Ni6Al5In4 (R3)

This crystal was built from Ni2In3 (P-3m1) by replacing 55.6% of the In by Al in an ordered pattern.

How was it computed?
Structure relaxed by PBE in our DFT code. Relaxed separately: the machine-learned potential PET-OMat-S.

Computing times, on virtual CPUs of a shared Intel Xeon (Granite Rapids) server
Method | k-points | One run
PBE (our DFT code) | 5×5×5 | 2.5 min on 1 CPU
r2SCAN (VASP) | 5×5×5 | not given
PET-OMat-S | n/a | under 1 s on 1 CPU
One run is the wall time to compute the 15-atom cell from scratch, at fixed geometry with those k-points, plus any analysis of its bands, orbitals and charges, which differs between methods.

The density of states is a broadened average over interpolated bands, and can be 20% or more from the value at the Fermi level itself. The properties listed below are for a state with no moment on Ni.

Where are the atoms?
The crystal is trigonal (R3). Its primitive cell in POSCAR format:
Ni6Al5In4
1.0
2.1021 -3.6409 5.172
2.1021 3.6409 5.172
-4.2042 0 5.172
Ni In Al
6 4 5
Direct
0.2982 0.6069 0.9535
0.6069 0.9535 0.2982
0.9535 0.2982 0.6069
0.3869 0.0458 0.7029
0.7029 0.3869 0.0458
0.0458 0.7029 0.3869
0.117 0.459 0.7873
0.459 0.7873 0.117
0.7873 0.117 0.459
0.9928 0.9928 0.9928
0.5456 0.2271 0.8875
0.8875 0.5456 0.2271
0.2271 0.8875 0.5456
0.3288 0.3288 0.3288
0.6607 0.6607 0.6607

What does the calculation predict?
Property | Method and value
Formation energy (eV/atom) | PBE gives −0.365, PET-OMat-S gives −0.368
Volume per atom (Å³) | PBE gives 15.83, PET-OMat-S gives 15.72
Bulk modulus (GPa) | PET-OMat-S gives 112
Density of states within 0.4 eV of E_F (states/eV per atom) | PBE gives 0.32

It has no band gap in PBE.

What is known of its stability?
At 0 K, PET-OMat-S finds no imaginary vibration at the zone centre. Its PBE energy of mixing from Ni2In3 and Ni2Al3 in the P-3m1 structure is +49 meV/atom.